Relaxed structures: PtGa2

Hydrostatic pressure was applied to PtGa2. The atoms and the lattice relaxed at each pressure.

PtGa2 (Fm-3m), at 2 GPa, relaxed in PBEsol (our DFT code):
{"group": "Fm-3m", "cell": {"a": 5.894}, "sites": [["Ga", "8c", 0.25, 0.25, 0.25], ["Pt", "4a", 0, 0, 0]]}

PtGa2 (Fm-3m), at 2 GPa, relaxed in PBE (GPAW):
{"group": "Fm-3m", "cell": {"a": 5.977}, "sites": [["Ga", "8c", 0.25, 0.25, 0.25], ["Pt", "4a", 0, 0, 0]]}

PtGa2 (Fm-3m), at 4 GPa, relaxed in PBEsol (our DFT code):
{"group": "Fm-3m", "cell": {"a": 5.867}, "sites": [["Ga", "8c", 0.25, 0.25, 0.25], ["Pt", "4a", 0, 0, 0]]}

PtGa2 (Fm-3m), at 4 GPa, relaxed in PBE (GPAW):
{"group": "Fm-3m", "cell": {"a": 5.947}, "sites": [["Ga", "8c", 0.25, 0.25, 0.25], ["Pt", "4a", 0, 0, 0]]}

PtGa2 (Fm-3m), at 6 GPa, relaxed in PBEsol (our DFT code):
{"group": "Fm-3m", "cell": {"a": 5.842}, "sites": [["Ga", "8c", 0.25, 0.25, 0.25], ["Pt", "4a", 0, 0, 0]]}

PtGa2 (Fm-3m), at 6 GPa, relaxed in PBE (GPAW):
{"group": "Fm-3m", "cell": {"a": 5.919}, "sites": [["Ga", "8c", 0.25, 0.25, 0.25], ["Pt", "4a", 0, 0, 0]]}

PtGa2 (Fm-3m), at 6 GPa, relaxed in r2SCAN (our DFT code):
{"group": "Fm-3m", "cell": {"a": 5.856}, "sites": [["Ga", "8c", 0.25, 0.25, 0.25], ["Pt", "4a", 0, 0, 0]]}
